Ba2ScC4 (I4/mmm)

This crystal was built from Ba2ScO4 (I4/mmm) by replacing O by C.

We optimised the atoms and lattice with plane-wave r2SCAN in VASP, keeping the symmetry. For comparison we relaxed it with PBEsol (Quantum ESPRESSO) and the machine-learned potential SevenNet-l3i5.

Computing times, on virtual CPUs of a shared Intel Xeon server
Method | k-points | One run
r2SCAN (VASP) | 10×10×10 | not given
PBEsol (Quantum ESPRESSO) | 10×10×10 | 84 s on 6 CPUs
TM (VASP) | 10×10×10 | not given
SevenNet-l3i5 | n/a | under 1 s on 1 CPU
One run is the wall time to compute the 7-atom cell from scratch, at fixed geometry with those k-points, plus any analysis of its bands, orbitals and charges, which differs between methods.

A machine-learned potential finds that this structure, once disturbed, distorts and gains at least 1169 meV per atom. The formation energy's elemental references include diamond-cubic C. The density of states is a broadened average over interpolated bands, and can be 20% or more from the value at the Fermi level itself.

Property | Method and value
Formation energy (eV/atom) | r2SCAN gives 1.294, PBEsol gives 1.397, SevenNet-l3i5 gives 1.426
Volume per atom (Å³) | r2SCAN gives 20.10, PBEsol gives 19.12, SevenNet-l3i5 gives 20.80
Bulk modulus (GPa) | SevenNet-l3i5 gives 46
Density of states at E_F (states/eV per atom) | r2SCAN gives 0.67, PBEsol gives 0.64

It has no band gap in r2SCAN, and the states at the Fermi level are mainly C p.

At 0 K, SevenNet-l3i5 finds it unstable, with imaginary vibration at the zone centre (down to 156i cm⁻¹). In r2SCAN it is unstable against its elements.

The crystal is tetragonal (I4/mmm). Its primitive cell in extended XYZ format, in Å:
7
Lattice="-4.3514 0 0 0 4.3514 0 2.1757 -2.1757 -7.4299" pbc="T T T"
C 0 2.176 0
C -2.176 0 0
C -2.176 2.176 -5.269
C 0 0 -2.161
Sc 0 0 0
Ba -2.176 2.176 -2.162
Ba 0 0 -5.268